Computed properties of PbCdO2 (P4/nmm)

PbCdO2 was built from SnGeO2 (C2/m; itself made from SnO by substitution) by replacing Sn by Pb, then replacing Pb by Cu, then replacing Cu by Pb, then replacing Ge by Cd.

VASP relaxed the cell in rev-vdW-DF2, with PBE PAW potentials (O, Cd, Pb_d), a 520 eV cutoff, Gaussian smearing of 0.1 eV. That geometry also served for the hybrid HSE06@PBE (GPAW) and LAK (VASP).

Computing times, on virtual CPUs of a shared server
Method | k-points | One run
rev-vdW-DF2 (VASP) | 10×10×4 | not given
LAK (VASP) | 10×10×4 | not given
HSE06@PBE (GPAW) | 6×6×2 | 6.7 min on 6 CPUs
One run is the wall time to compute the 8-atom cell from scratch, at fixed geometry with those k-points, plus any analysis of its bands, orbitals and charges, which differs between methods.

The cell's proportions changed by 32% as it relaxed. A machine-learned potential finds that this structure, once disturbed, distorts and gains at least 85 meV per atom. Spin-orbit coupling is left out of the properties listed below, though the crystal holds Pb.

{"space_group": "P4/nmm (No. 129, origin choice 1)", "abc_angstrom": [4.153, 4.153, 8.032], "angles": [90, 90, 90], "sites": [["O", "4f", 0, 0, 0.3011], ["Cd", "2c", 0, 0.5, 0.4046], ["Pb", "2c", 0.5, 0, 0.1574]]}

Cd has 4 O at 2.24 Å; Pb has 4 O at 2.38 Å.

Property | Method and value
Band gap (eV) | rev-vdW-DF2 gives 1.21, HSE06@PBE gives 2.35, LAK gives 1.66
Formation energy (eV/atom) | rev-vdW-DF2 gives −1.070
Volume per atom (Å³) | rev-vdW-DF2 gives 17.31
Harmonic-mean electron mass (m_e) | rev-vdW-DF2 gives 0.512

In rev-vdW-DF2 the gap is indirect; the valence edge is mainly O p; the conduction edge is mainly Pb p and O p.